Relaxed structures from a DFT study of interstitial P in Si3N4 (P31c)

They can include metastable forms and reference structures, such as a clean host or a free molecule. Learned potentials proposed many of the starting structures, and made any amorphous part.

A periodic cell (N96PSi72, charge -3), relaxed in r2SCAN:
169
Lattice="0 13.4278 0 11.6288 6.7139 0 -3.8763 6.7139 -11.2395" pbc="T T T"
Si -2.294 10.528 -11.221
Si 3.659 12.877 -11.227
Si -1.344 16.876 -11.207
Si 6.406 16.867 -11.231
Si 1.577 17.249 -11.229
Si -0.21 19.595 -11.219
Si 5.447 23.969 -11.229
N -2.671 8.843 -11.013
N 1.264 11.325 -11.038
N -2.447 13.398 -11.032
N 5.3 13.412 -11.009
N 1.208 15.559 -11.017
N -2.63 18.031 -11.003
N 5.129 18.026 -11.015
N 1.439 20.111 -11.028
N 5.1 22.279 -11.033
N 2.721 22.755 -9.785
N -1.688 11.115 -9.699
N 2.845 13.122 -9.703
N 6.594 16.049 -9.7
N -1.152 16.058 -9.678
N 2.207 17.822 -9.713
N 6.735 19.831 -9.709
N -1.022 19.851 -9.71
N 6.059 24.546 -9.7
Si 1.311 12.306 -9.602
Si -1.634 12.848 -9.594
Si 6.121 12.852 -9.581
N -0.005 13.432 -9.604
N 7.753 13.434 -9.577
Si 0.318 15.13 -9.586
Si 8.071 15.136 -9.583
Si -2.543 19.033 -9.57
Si 5.197 19.025 -9.591
Si 2.247 19.565 -9.578
N 3.883 20.142 -9.608
Si 4.189 21.847 -9.601
N 3.882 15.657 -8.779
N 7.761 22.381 -8.754
N 0.023 8.962 -8.745
Si -0.214 7.263 -8.377
Si 1.641 9.612 -8.443
Si -1.323 9.992 -8.413
Si 3.637 13.984 -8.415
Si -2.31 16.322 -8.409
Si 5.437 16.324 -8.428
Si 2.538 16.697 -8.424
Si 7.52 20.701 -8.423
Si 6.411 23.413 -8.425
N 5.177 22.222 -8.252
N -2.636 8.854 -8.206
N 1.184 11.302 -8.234
N 5.279 13.445 -8.206
N -2.458 13.46 -8.217
N 1.259 15.54 -8.221
N -2.71 17.996 -8.211
N 5.096 18.012 -8.211
N 1.422 20.157 -8.227
N 2.624 9.141 -7.145
N -1.206 6.815 -7.015
N 6.566 10.807 -6.895
N -1.196 10.897 -6.924
N 2.843 13.761 -6.878
N -1.729 15.739 -6.877
N 6.04 15.743 -6.894
N 2.762 17.468 -6.913
N 6.72 20.453 -6.892
Si 8.041 11.729 -6.771
Si 0.318 11.76 -6.795
N 7.696 13.428 -6.774
N 0.004 13.467 -6.791
Si -1.631 14.013 -6.786
Si 6.081 14.005 -6.77
Si 9.047 14.511 -6.817
Si 4.165 18.472 -6.794
N 3.854 20.16 -6.786
Si 5.151 21.265 -6.795
Si 2.126 7.38 -6.704
Si 1.317 14.617 -6.745
N 3.835 11.176 -5.875
N -0.108 17.936 -5.925
N 7.759 17.898 -5.922
Si -0.171 6.317 -5.597
P 0.557 8.452 -5.628
Si 2.412 10.034 -5.632
Si 5.4 10.536 -5.616
Si 3.618 12.843 -5.605
Si -1.38 16.885 -5.605
Si 6.397 16.875 -5.625
Si 9.343 17.239 -5.63
Si 1.55 17.525 -5.615
Si 7.531 19.59 -5.624
N 1.648 6.012 -5.537
N 5.106 8.84 -5.39
N 8.917 11.277 -5.369
N 1.277 11.408 -5.426
N 5.268 13.402 -5.387
N 8.945 15.549 -5.428
N 1.189 15.663 -5.406
N 5.127 18.04 -5.409
N 9.175 20.117 -5.399
N -1.174 2.619 -4.07
N 6.063 11.105 -4.082
N 2.844 13.141 -4.06
N 6.597 16.044 -4.097
N 9.95 17.822 -4.083
N 6.742 19.823 -4.079
Si 2.298 6.039 -3.953
N -1.057 6.36 -4.032
Si 4.202 8.434 -3.962
N 2.83 9.464 -3.97
Si 1.318 12.327 -3.977
Si 9.056 12.285 -3.969
Si 6.113 12.836 -3.98
N 7.741 13.423 -3.966
N 0.001 13.454 -3.967
Si 8.074 15.12 -3.991
Si 0.33 15.17 -4.001
N 2.24 17.745 -3.975
Si 5.199 19.025 -3.983
Si 10.011 19.567 -3.98
N 3.899 6.723 -3.941
N 7.758 8.942 -3.106
N 3.901 15.63 -3.078
N 0.016 8.985 -2.932
Si -0.205 7.269 -2.839
Si 7.534 7.258 -2.804
Si 1.615 9.634 -2.763
Si 9.325 9.6 -2.8
Si 6.41 9.986 -2.806
Si 3.668 13.952 -2.789
Si 5.458 16.313 -2.82
Si 2.543 16.638 -2.759
Si 10.281 16.716 -2.779
N 1.448 6.749 -2.617
N 5.157 8.81 -2.576
N 1.203 11.319 -2.575
N 8.936 11.275 -2.575
N 5.308 13.422 -2.577
N 1.245 15.511 -2.569
N 9.001 15.545 -2.599
N 5.097 18 -2.595
N 9.179 20.158 -2.586
N 6.733 7.013 -1.266
N 9.938 9.023 -1.263
N 6.594 10.803 -1.267
N 2.853 13.722 -1.259
N 10.61 13.715 -1.281
N 6.089 15.738 -1.302
N 10.447 17.569 -1.261
N 2.743 4.055 -1.237
Si 4.195 5.004 -1.172
N 3.882 6.705 -1.16
Si 2.254 7.298 -1.177
Si 9.999 7.289 -1.159
Si 5.2 7.83 -1.161
N 2.221 9.033 -1.234
Si 8.065 11.722 -1.156
N 7.766 13.427 -1.164
Si 6.136 14.001 -1.166
Si 1.318 14.534 -1.152
Si 9.091 14.545 -1.174
Si 0.313 11.732 -1.15
N -0.003 13.427 -1.139
N 0.009 4.468 -0.306
N 3.881 11.191 -0.294
N 7.761 17.913 -0.327
Si 11.412 12.874 -0.005
Si 6.412 16.872 -0.034

A periodic cell (N96PSi72, charge -1), relaxed in r2SCAN:
169
Lattice="0 13.4278 0 11.6288 6.7139 0 -3.8763 6.7139 -11.2395" pbc="T T T"
Si -1.353 16.88 -11.217
Si 7.539 19.599 -11.217
Si 5.448 23.966 -11.217
N -2.671 8.861 -11.038
N 1.254 11.321 -11.037
N -2.446 13.412 -11.023
N 5.306 13.408 -11.025
N 1.204 15.568 -11.024
N -2.631 18.039 -11.023
N 5.125 18.04 -11.024
N 1.422 20.12 -11.037
N 5.083 22.279 -11.023
N 2.721 9.336 -9.725
N -1.685 11.125 -9.725
N 2.851 13.135 -9.721
N -1.157 16.059 -9.695
N 6.589 16.052 -9.721
N 2.194 17.83 -9.721
N -1.03 19.843 -9.725
N 6.731 19.84 -9.695
N 6.06 24.546 -9.695
Si 1.327 12.312 -9.613
Si -1.62 12.858 -9.594
Si 6.119 12.856 -9.593
N 0.01 13.436 -9.604
N 7.749 13.441 -9.604
Si 0.319 15.139 -9.592
Si 8.064 15.143 -9.614
Si -2.564 19.033 -9.594
Si 5.196 19.021 -9.593
Si 2.244 19.562 -9.613
N 3.875 20.14 -9.603
Si 4.19 21.841 -9.594
N 3.878 15.672 -8.762
N 0.002 8.959 -8.728
N 7.754 22.387 -8.736
Si -0.23 7.263 -8.437
Si 1.587 9.606 -8.437
Si -1.352 10.008 -8.437
Si 3.642 13.991 -8.432
Si -2.306 16.333 -8.419
Si 5.452 16.309 -8.432
Si 2.54 16.717 -8.432
Si 7.542 20.698 -8.419
Si 6.398 23.414 -8.419
N -2.638 8.845 -8.236
N 1.224 11.302 -8.235
N -2.436 13.485 -8.219
N 5.279 13.453 -8.223
N 1.256 15.569 -8.222
N -2.699 18.012 -8.218
N 5.1 17.995 -8.222
N 1.421 20.157 -8.236
N 5.141 22.234 -8.218
N -1.102 6.979 -6.964
N 2.269 8.992 -6.964
N -1.16 10.904 -6.964
N 6.556 10.801 -6.889
N 2.843 13.755 -6.901
N 6.057 15.734 -6.901
N -1.68 15.79 -6.889
N 2.736 17.528 -6.901
N 6.759 20.427 -6.889
Si 2.307 7.261 -6.835
Si 8.031 11.716 -6.784
Si 0.32 11.804 -6.835
N 7.701 13.404 -6.812
N 0.002 13.496 -6.812
Si 6.083 13.997 -6.783
Si -1.625 14.054 -6.784
Si 9.007 14.525 -6.835
Si 1.325 14.601 -6.783
Si 4.227 18.419 -6.783
N 3.931 20.117 -6.812
Si 5.228 21.247 -6.784
N 3.787 11.122 -5.895
N 7.865 17.868 -5.895
N -0.017 18.026 -5.896
Si -0.196 6.397 -5.569
Si 2.318 10.068 -5.568
Si 5.38 10.526 -5.623
Si 3.592 12.815 -5.628
Si -1.329 16.945 -5.623
Si 6.497 16.853 -5.628
Si 9.514 17.122 -5.567
Si 1.547 17.349 -5.628
Si 7.585 19.545 -5.623
N 1.564 6.56 -5.467
N 1.298 11.512 -5.467
N 8.771 15.518 -5.467
N 5.11 8.824 -5.399
N 8.96 11.316 -5.399
N 5.255 13.361 -5.418
N 1.188 15.636 -5.418
N 5.192 18.02 -5.418
N 9.194 20.163 -5.399
P 0.001 8.96 -5.047
N -1.159 2.667 -4.089
N 6.031 11.099 -4.089
N 2.847 13.153 -4.072
N 6.575 16.038 -4.072
N 2.213 17.825 -4.073
N 6.763 19.823 -4.089
Si 2.302 6.12 -3.987
N -1.05 6.364 -4.019
N 3.923 6.705 -3.967
Si 4.225 8.407 -3.977
N 2.774 9.343 -4.019
Si 9.042 12.29 -3.976
Si 1.31 12.37 -3.987
Si 6.088 12.828 -3.991
N 7.718 13.403 -3.966
N -0.007 13.482 -3.966
Si 8.022 15.099 -3.987
Si 0.31 15.181 -3.991
N 9.912 17.881 -4.018
Si 5.237 19.008 -3.991
Si 9.996 19.606 -3.976
N 0.002 8.959 -3.143
N 7.754 8.959 -3.12
N 3.878 15.673 -3.103
Si -0.224 7.207 -2.779
Si 7.537 7.272 -2.815
Si 1.632 9.638 -2.779
Si 9.324 9.613 -2.814
Si 6.403 9.99 -2.815
Si 3.66 13.989 -2.81
Si 5.446 16.326 -2.81
Si 2.529 16.703 -2.81
Si 10.227 16.744 -2.779
N 1.44 6.753 -2.613
N 5.143 8.819 -2.583
N 1.193 11.306 -2.613
N 8.939 11.29 -2.583
N 5.295 13.449 -2.594
N 9.002 15.53 -2.613
N 1.244 15.558 -2.594
N 5.096 18.012 -2.594
N 9.181 20.195 -2.583
N 2.72 4.107 -1.282
N 6.732 7.019 -1.279
N 9.946 9.043 -1.278
N 6.586 10.814 -1.279
N 2.845 13.739 -1.282
N 6.07 15.744 -1.282
Si 4.195 5.021 -1.179
N 3.879 6.723 -1.166
Si 2.251 7.297 -1.169
Si 10.001 7.311 -1.165
Si 5.205 7.837 -1.165
N 2.163 9.036 -1.246
Si 0.317 11.737 -1.169
Si 8.058 11.728 -1.165
N 0 13.435 -1.166
N 7.755 13.432 -1.166
N 10.617 13.762 -1.247
Si 6.124 14.01 -1.179
Si 1.316 14.559 -1.179
Si 9.067 14.555 -1.169
N 10.483 17.505 -1.246
N 0.001 4.491 -0.318
N 3.872 11.192 -0.317
N 7.762 17.907 -0.317
Si 1.574 3.835 -0.011
Si 7.54 6.168 -0.005
Si 10.278 10.168 -0.005
Si 5.445 10.54 -0.005
Si 3.653 12.882 -0.011
Si 6.407 16.872 -0.011

A periodic cell (N96PSi72, charge +1), relaxed in r2SCAN:
169
Lattice="0 13.4278 0 11.6288 6.7139 0 -3.8763 6.7139 -11.2395" pbc="T T T"
Si 3.652 12.881 -11.236
Si 6.315 16.806 -11.181
Si 7.509 19.719 -11.184
Si 2.521 23.583 -11.236
Si 5.44 23.982 -11.237
N -2.712 8.865 -11.05
N 1.229 11.307 -11.022
N -2.451 13.402 -11.033
N 5.301 13.39 -11.013
N 1.226 15.573 -11.025
N -2.621 18.027 -11.025
N 5.104 18.018 -10.98
N 1.429 20.12 -11.022
N 5.045 22.309 -10.998
N 2.701 9.341 -9.699
N -1.76 11.115 -9.723
N 2.843 13.127 -9.707
N -1.149 16.051 -9.713
N 6.602 16.063 -9.668
N 2.202 17.83 -9.715
N -1.028 19.842 -9.717
N 6.729 19.824 -9.659
N 6.065 24.539 -9.702
Si 1.313 12.307 -9.6
Si 6.123 12.84 -9.587
Si -1.636 12.856 -9.596
N -0.006 13.428 -9.6
N 7.753 13.426 -9.596
Si 0.321 15.132 -9.603
Si 8.068 15.12 -9.594
Si -2.554 19.018 -9.602
Si 5.181 19.028 -9.559
Si 2.247 19.565 -9.597
N 3.875 20.151 -9.586
Si 4.172 21.859 -9.577
N -0.015 8.964 -8.757
N 3.88 15.667 -8.737
N 7.754 22.379 -8.744
Si -0.221 7.273 -8.447
Si 1.558 9.611 -8.429
Si -1.367 9.991 -8.428
Si 3.656 13.976 -8.428
Si -2.298 16.319 -8.441
Si 5.44 16.318 -8.39
Si 2.527 16.704 -8.432
Si 7.537 20.702 -8.392
Si 6.401 23.412 -8.429
N -2.635 8.825 -8.216
N 1.194 11.296 -8.217
N -2.452 13.45 -8.21
N 5.302 13.452 -8.209
N 1.252 15.541 -8.218
N -2.664 18.006 -8.212
N 5.084 18.006 -8.189
N 1.42 20.171 -8.22
N 5.122 22.256 -8.203
N -1.026 7.021 -6.92
N 2.181 9.031 -6.903
N -1.167 10.811 -6.902
N 6.592 10.805 -6.899
N 2.852 13.728 -6.899
N -1.688 15.737 -6.912
N 6.064 15.735 -6.878
N 2.711 17.528 -6.899
N 6.728 20.453 -6.875
Si 2.247 7.3 -6.797
Si 0.312 11.725 -6.786
Si 8.062 11.717 -6.791
N 0.004 13.427 -6.786
N 7.756 13.419 -6.777
Si -1.624 14.003 -6.785
Si 6.124 14 -6.78
Si 1.323 14.545 -6.797
Si 9.07 14.546 -6.789
Si 4.184 18.444 -6.769
N 3.876 20.145 -6.782
Si 5.193 21.266 -6.778
N 3.881 11.186 -5.933
N -0.013 17.903 -5.895
N 7.752 17.901 -5.923
Si -0.217 6.18 -5.642
Si 2.528 10.149 -5.622
Si 5.45 10.537 -5.622
Si 3.653 12.87 -5.619
Si -1.357 16.843 -5.625
Si 6.402 16.869 -5.609
Si 9.324 17.247 -5.616
Si 1.57 17.253 -5.622
Si 7.539 19.587 -5.609
N 1.43 6.686 -5.416
N 5.093 8.853 -5.398
N 1.248 11.303 -5.408
N 8.974 11.278 -5.387
N 5.297 13.4 -5.4
N 1.218 15.562 -5.416
N 8.95 15.559 -5.407
N 5.125 18.029 -5.392
N 9.184 20.104 -5.405
N -1.078 6.495 -4.159
N 2.716 9.329 -4.091
N 6.075 11.114 -4.087
N 2.851 13.106 -4.084
N -1.184 15.936 -4.143
N 6.589 16.042 -4.084
N 2.206 17.836 -4.097
N 9.948 17.81 -4.085
N 6.74 19.845 -4.076
Si 2.282 6.153 -3.999
N 3.908 6.721 -3.983
Si 4.193 8.425 -3.979
Si 1.323 12.277 -3.975
Si 9.073 12.342 -4.04
Si 6.11 12.846 -3.973
N 0.01 13.396 -3.98
N 7.743 13.416 -3.959
Si 0.33 15.086 -4.007
Si 8.063 15.132 -3.975
Si 5.212 19.022 -3.971
Si 10.007 19.544 -3.981
N -0.011 8.891 -3.095
N 7.781 8.986 -3.116
N 3.885 15.66 -3.123
Si -0.216 7.155 -2.759
Si 7.545 7.283 -2.808
Si 9.386 9.544 -2.815
Si 1.554 9.561 -2.813
Si 6.402 9.984 -2.819
Si 3.652 13.972 -2.812
Si 5.453 16.319 -2.807
Si 2.532 16.684 -2.838
Si 10.292 16.674 -2.809
N 1.506 6.816 -2.626
N 5.133 8.832 -2.592
N 1.199 11.259 -2.598
N 5.296 13.445 -2.587
N 1.274 15.493 -2.626
N 8.974 15.557 -2.589
N 5.083 18.006 -2.587
N 9.184 20.17 -2.599
N 9.217 11.332 -2.52
P -0.347 4.669 -2.27
N 2.686 4.111 -1.303
N 6.742 7.036 -1.276
N 2.206 9.041 -1.269
N 6.639 10.823 -1.302
N 2.853 13.732 -1.275
N 6.063 15.742 -1.274
N 10.466 17.515 -1.275
Si 4.189 5.02 -1.171
N 3.892 6.721 -1.157
Si 2.273 7.319 -1.172
Si 10.001 7.252 -1.16
Si 5.21 7.842 -1.166
N 9.912 8.992 -1.236
Si 0.316 11.705 -1.172
N 0.004 13.411 -1.167
N 7.761 13.438 -1.161
N 10.593 13.878 -1.183
Si 6.119 14.009 -1.168
Si 1.317 14.531 -1.185
Si 8.087 11.755 -1.127
Si 9.039 14.61 -1.148
N -0.098 4.524 -0.44
N 3.899 11.194 -0.32
N 7.741 17.912 -0.31
Si 1.584 3.808 -0.018
Si 2.542 10.166 -0.002
Si 5.472 10.545 -0.011
Si 3.662 12.877 -0.003

A periodic cell (N96PSi72, charge +3), relaxed in r2SCAN:
169
Lattice="0 13.4278 0 11.6288 6.7139 0 -3.8763 6.7139 -11.2395" pbc="T T T"
Si -2.159 10.473 -11.151
Si 1.568 17.253 -11.232
Si -0.211 19.585 -11.234
Si 6.323 16.843 -11.114
N -2.628 8.827 -10.968
N 1.261 11.318 -11.019
N -2.441 13.357 -11.04
N 5.312 13.479 -11.05
N 1.213 15.565 -11.016
N -2.624 18.026 -11.021
N 5.11 18.013 -11.025
N 1.425 20.121 -11.024
N 5.098 22.273 -11.025
N 2.723 9.338 -9.713
N -1.694 11.115 -9.658
N 2.864 13.128 -9.711
N -1.162 16.035 -9.717
N 6.602 16.034 -9.667
N 2.195 17.83 -9.71
N -1.029 19.843 -9.714
N 6.76 19.758 -9.726
N 6.063 24.556 -9.721
Si 1.334 12.309 -9.59
Si -1.614 12.86 -9.585
Si 6.125 12.859 -9.602
N 0.01 13.427 -9.594
N 7.759 13.424 -9.599
Si 0.316 15.131 -9.594
Si -2.55 19.009 -9.593
Si 5.18 19.018 -9.582
Si 2.248 19.564 -9.596
N 3.883 20.143 -9.602
Si 4.192 21.848 -9.598
Si 8.088 15.105 -9.542
N 7.743 22.367 -8.768
N 0.002 8.954 -8.741
N 3.875 15.668 -8.743
Si -2.314 16.308 -8.452
Si -0.215 7.263 -8.431
Si 1.58 9.606 -8.432
Si -1.334 9.977 -8.376
Si 3.661 13.979 -8.429
Si 5.429 16.31 -8.378
Si 2.523 16.706 -8.431
Si 7.535 20.683 -8.432
Si 6.398 23.416 -8.442
N -2.626 8.833 -8.178
N 1.207 11.294 -8.211
N -2.452 13.449 -8.217
N 5.31 13.467 -8.221
N 1.242 15.55 -8.204
N -2.669 17.995 -8.216
N 5.088 18.002 -8.208
N 1.425 20.162 -8.215
N 5.128 22.25 -8.22
N -1.025 7.01 -6.901
N 2.19 9.028 -6.903
N -1.15 10.814 -6.872
N 6.589 10.805 -6.908
N 2.854 13.733 -6.9
N -1.691 15.738 -6.916
N 6.067 15.735 -6.878
N 2.722 17.522 -6.897
N 6.724 20.436 -6.909
Si 2.25 7.297 -6.795
Si 0.323 11.73 -6.782
Si 8.056 11.721 -6.8
N 0.004 13.434 -6.771
N 7.757 13.423 -6.783
Si -1.629 14.005 -6.794
Si 6.127 14 -6.782
Si 1.329 14.543 -6.798
Si 9.076 14.54 -6.763
Si 4.191 18.447 -6.784
N 3.878 20.143 -6.788
Si 5.195 21.264 -6.791
N 3.875 11.186 -5.931
N 0.009 17.896 -5.909
N 7.756 17.897 -5.931
Si -1.359 16.883 -5.675
Si -0.213 6.168 -5.628
Si 2.526 10.148 -5.626
Si 5.446 10.531 -5.631
Si 3.658 12.87 -5.63
Si 6.404 16.869 -5.611
Si 9.324 17.248 -5.61
Si 1.589 17.259 -5.624
Si 7.532 19.582 -5.63
N 1.426 6.693 -5.408
N 5.092 8.844 -5.402
N 1.25 11.312 -5.4
N 8.99 11.304 -5.408
N 5.297 13.403 -5.403
N 1.243 15.559 -5.384
N 8.967 15.562 -5.387
N 5.119 18.021 -5.403
N 9.176 20.124 -5.406
N -1.031 6.407 -4.098
N 2.711 9.324 -4.095
N 6.061 11.112 -4.094
N 2.846 13.126 -4.09
Si 0.285 15.09 -4.061
N -1.195 16.004 -4.129
N 6.59 16.045 -4.081
N 2.202 17.84 -4.083
N 9.934 17.835 -4.076
N 6.728 19.814 -4.088
Si 2.253 6.16 -3.99
N 3.881 6.715 -3.975
Si 4.185 8.416 -3.987
Si 1.334 12.284 -3.978
Si 9.061 12.327 -4.009
Si 6.126 12.845 -3.987
N 0.015 13.422 -3.95
N 7.75 13.433 -3.976
Si 8.067 15.133 -3.971
Si 5.188 19.014 -3.989
Si 9.995 19.558 -3.992
N 7.686 8.933 -3.111
N 0.001 8.955 -3.119
N 3.861 15.634 -3.122
Si 9.204 9.605 -2.938
Si 7.503 7.236 -2.809
Si -0.22 7.273 -2.836
Si 1.579 9.6 -2.815
Si 6.337 9.999 -2.806
Si 3.685 13.939 -2.824
Si 5.455 16.304 -2.808
Si 10.279 16.703 -2.809
Si 2.636 16.765 -2.821
N 1.413 6.714 -2.592
N 5.087 8.833 -2.583
N 1.222 11.288 -2.589
N 8.942 11.286 -2.62
N 5.315 13.441 -2.59
N 9.006 15.539 -2.587
N 5.041 17.985 -2.608
N 9.187 20.219 -2.609
N 1.098 15.749 -2.481
P -0.113 3.696 -2.113
N 10.167 9.173 -1.405
N 2.737 4.094 -1.252
N 6.713 7.015 -1.28
N 2.181 9.019 -1.278
N 6.588 10.802 -1.278
N 2.858 13.748 -1.295
N 10.596 13.693 -1.302
N 6.066 15.743 -1.277
N 10.471 17.539 -1.283
Si 4.225 5.034 -1.156
N 3.876 6.715 -1.165
Si 10.049 7.247 -1.203
Si 2.253 7.293 -1.181
Si 5.184 7.845 -1.162
Si 0.331 11.701 -1.167
Si 8.042 11.727 -1.183
N 0.038 13.431 -1.172
N 7.759 13.421 -1.165
Si 6.128 14.009 -1.162
Si 9.066 14.549 -1.17
Si 1.353 14.518 -1.087
N 0.04 4.348 -0.421
N 3.876 11.191 -0.322
N 7.769 17.918 -0.323
Si 7.535 6.175 -0.005
Si 2.53 10.148 -0.004
Si 11.421 12.927 -0.018
Si 6.419 16.874 -0.001
Si 9.332 17.248 -0.006

A periodic cell (N96PSi72, charge -2, atomic moments summing to 0.5 μB), relaxed in r2SCAN:
169
Lattice="0 13.4278 0 11.6288 6.7139 0 -3.8763 6.7139 -11.2395" pbc="T T T"
Si -1.346 16.881 -11.211
Si 7.532 19.59 -11.212
Si 5.439 23.975 -11.212
N -2.669 8.862 -11.03
N 1.248 11.317 -11.03
N -2.454 13.415 -11.019
N 5.298 13.414 -11.02
N 1.207 15.569 -11.02
N -2.635 18.034 -11.019
N 5.119 18.034 -11.02
N 1.417 20.125 -11.03
N 5.084 22.282 -11.019
N 2.719 9.332 -9.731
N -1.686 11.128 -9.732
N 2.842 13.14 -9.72
N 6.585 16.045 -9.72
N -1.153 16.066 -9.683
N 2.197 17.833 -9.719
N -1.039 19.844 -9.732
N 6.729 19.83 -9.684
N 6.048 24.55 -9.684
Si 1.321 12.309 -9.608
Si -1.627 12.861 -9.589
Si 6.112 12.86 -9.587
N 0.005 13.437 -9.597
N 7.745 13.439 -9.597
Si 0.32 15.142 -9.587
Si 8.064 15.143 -9.608
Si -2.568 19.028 -9.589
Si 5.192 19.016 -9.587
Si 2.239 19.566 -9.608
N 3.873 20.141 -9.597
Si 4.191 21.843 -9.589
N 3.875 15.673 -8.756
N -0.001 8.959 -8.721
N 7.751 22.387 -8.733
Si -0.248 7.258 -8.433
Si 1.595 9.596 -8.432
Si -1.352 10.023 -8.432
Si 3.633 13.992 -8.428
Si -2.31 16.331 -8.411
Si 5.452 16.304 -8.428
Si 2.54 16.723 -8.428
Si 7.537 20.7 -8.412
Si 6.397 23.415 -8.412
N -2.644 8.858 -8.229
N 1.233 11.298 -8.229
N -2.437 13.5 -8.218
N 5.268 13.454 -8.217
N 1.257 15.575 -8.217
N -2.717 18.006 -8.217
N 5.1 17.988 -8.216
N 1.407 20.149 -8.229
N 5.15 22.224 -8.217
N -1.174 6.886 -7.018
N 2.38 8.98 -7.017
N -1.21 11.011 -7.016
N 6.547 10.797 -6.879
N 2.839 13.758 -6.894
N 6.051 15.733 -6.894
N -1.684 15.796 -6.878
N 2.735 17.528 -6.895
N 6.761 20.425 -6.879
Si 2.32 7.259 -6.84
Si 8.025 11.717 -6.776
Si 0.31 11.819 -6.84
N 7.678 13.401 -6.81
N 0.005 13.514 -6.81
Si 6.068 13.996 -6.774
Si -1.626 14.056 -6.776
Si 8.994 14.512 -6.841
Si 1.326 14.612 -6.774
Si 4.231 18.411 -6.774
N 3.94 20.103 -6.81
Si 5.226 21.244 -6.776
N 3.758 11.112 -5.883
N 7.883 17.851 -5.883
N -0.016 18.055 -5.884
Si -0.201 6.49 -5.582
Si 2.236 10.022 -5.582
Si 5.352 10.526 -5.622
Si 3.575 12.8 -5.62
Si 6.513 16.849 -5.62
Si -1.321 16.968 -5.622
Si 9.588 17.078 -5.582
Si 1.537 17.37 -5.621
Si 7.594 19.525 -5.622
N 1.578 6.575 -5.46
N 1.273 11.52 -5.46
N 8.772 15.495 -5.46
N 5.097 8.822 -5.39
P 0 8.958 -5.418
N 8.96 11.326 -5.39
N 5.239 13.356 -5.413
N 1.187 15.65 -5.413
N 5.199 18.012 -5.412
N 9.197 20.156 -5.391
N -1.161 2.675 -4.089
N 6.02 11.097 -4.089
N 2.836 13.157 -4.068
N 6.573 16.03 -4.067
N 2.216 17.831 -4.068
N 6.766 19.818 -4.089
Si 2.294 6.127 -3.975
N -1.048 6.415 -4.019
N 3.922 6.702 -3.959
Si 4.193 8.412 -3.974
N 2.724 9.325 -4.02
Si 9.057 12.313 -3.974
Si 1.303 12.363 -3.974
Si 6.084 12.825 -3.99
N 7.712 13.403 -3.959
N -0.009 13.485 -3.959
Si 8.027 15.1 -3.974
Si 0.304 15.184 -3.99
N 9.948 17.85 -4.02
Si 5.237 19.009 -3.99
Si 10.003 19.578 -3.974
N 7.751 8.959 -3.121
N 3.875 15.673 -3.108
N -0.001 8.959 -2.879
Si 7.537 7.27 -2.817
Si 1.594 9.619 -2.75
Si 9.32 9.618 -2.817
Si 6.395 9.988 -2.816
Si 3.655 13.989 -2.809
Si 5.443 16.324 -2.809
Si 2.527 16.706 -2.81
Si 10.258 16.724 -2.75
Si -0.227 7.247 -2.75
N 1.437 6.747 -2.596
N 5.13 8.823 -2.586
N 1.195 11.311 -2.595
N 8.944 11.297 -2.586
N 5.288 13.447 -2.593
N 8.992 15.532 -2.596
N 1.241 15.562 -2.593
N 5.096 18.01 -2.592
N 9.179 20.185 -2.587
N 2.721 4.104 -1.28
N 6.728 7.026 -1.279
N 9.937 9.039 -1.28
N 6.588 10.812 -1.28
N 2.842 13.744 -1.28
N 6.062 15.743 -1.279
Si 4.196 5.016 -1.175
N 3.881 6.715 -1.157
Si 2.255 7.299 -1.162
Si 9.997 7.306 -1.167
Si 5.196 7.84 -1.166
N 2.227 9.035 -1.236
Si 0.307 11.743 -1.161
Si 8.059 11.73 -1.166
N 0 13.444 -1.158
N 7.743 13.432 -1.157
N 10.579 13.705 -1.236
Si 6.114 14.009 -1.176
Si 9.062 14.549 -1.162
Si 1.314 14.565 -1.176
N 10.447 17.565 -1.236
N -0.003 4.481 -0.309
N 3.877 11.197 -0.308
N 7.75 17.912 -0.309
Si 1.573 3.834 -0.011
Si 7.532 6.173 -0.003
Si 10.272 10.162 -0.003
Si 5.448 10.541 -0.003
Si 3.65 12.885 -0.011
Si 6.402 16.871 -0.01
